Relaxed structures: Be

In pure Be, every Be atom was replaced by Ti, Zr or Ru. Each began in the structure of Be, and the atoms and the lattice relaxed within its symmetry.

Be (P63/mmc), relaxed in r2SCAN (GPAW):
{"group": "P6_3/mmc", "cell": {"a": 2.275, "c": 3.573}, "sites": [["Be", "2d", "1/3", "2/3", 0.75]]}
